Relaxed structures: Sc2InN3

In Sc2InN3, every In atom was replaced by Al or Ga. Each began in the structure of Sc2InN3, and the atoms and the lattice relaxed within its symmetry.

Sc2InN3 (C2/m), relaxed in PBEsol:
{"group": "C2/m", "cell": {"a": 10.61, "b": 3.207, "c": 9.102, "beta": 115.67}, "sites": [["In", "4i", 0.1685, 0.5, 0.5881], ["N", "2a", 0, 0, 0], ["N", "2c", 0, 0, 0.5], ["N", "4i", 0.1595, 0.5, 0.3241], ["N", "4i", 0.1662, 0.5, 0.8417], ["Sc", "4i", 0.0002, 0, 0.2481], ["Sc", "4i", 0.1661, 0.5, 0.0807]]}

Sc2AlN3 (C2/m), relaxed in PBEsol:
{"group": "C2/m", "cell": {"a": 10.197, "b": 3.08, "c": 8.679, "beta": 115.25}, "sites": [["Al", "4i", 0.1683, 0.5, 0.5823], ["N", "2a", 0, 0, 0], ["N", "2c", 0, 0, 0.5], ["N", "4i", 0.1646, 0.5, 0.8237], ["N", "4i", 0.1786, 0.5, 0.3484], ["Sc", "4i", 0.0049, 0, 0.2601], ["Sc", "4i", 0.1683, 0.5, 0.0869]]}

Sc2GaN3 (C2/m), relaxed in PBEsol:
{"group": "C2/m", "cell": {"a": 10.313, "b": 3.115, "c": 8.804, "beta": 115.78}, "sites": [["Ga", "4i", 0.169, 0.5, 0.5852], ["N", "2a", 0, 0, 0], ["N", "2c", 0, 0, 0.5], ["N", "4i", 0.1642, 0.5, 0.8305], ["N", "4i", 0.1746, 0.5, 0.3421], ["Sc", "4i", 0.0043, 0, 0.2594], ["Sc", "4i", 0.1675, 0.5, 0.0848]]}

Sc2GaN3 (C2/m), held on the lattice of Sc2InN3, relaxed in PBEsol:
{"group": "C2/m", "cell": {"a": 10.61, "b": 3.207, "c": 9.102, "beta": 115.67}, "sites": [["Ga", "4i", 0.1722, 0.5, 0.5843], ["N", "2a", 0, 0, 0], ["N", "2c", 0, 0, 0.5], ["N", "4i", 0.1651, 0.5, 0.8314], ["N", "4i", 0.1739, 0.5, 0.3423], ["Sc", "4i", 0.0007, 0, 0.2606], ["Sc", "4i", 0.166, 0.5, 0.084]]}

Sc2GaN3 (C2/m), held on the lattice of Sc2InN3, relaxed in r2SCAN:
{"group": "C2/m", "cell": {"a": 10.668, "b": 3.223, "c": 9.139, "beta": 115.61}, "sites": [["Ga", "4i", 0.1733, 0.5, 0.5834], ["N", "2a", 0, 0, 0], ["N", "2c", 0, 0, 0.5], ["N", "4i", 0.1657, 0.5, 0.83], ["N", "4i", 0.1743, 0.5, 0.344], ["Sc", "4i", 0.0006, 0, 0.7382], ["Sc", "4i", 0.1658, 0.5, 0.0849]]}
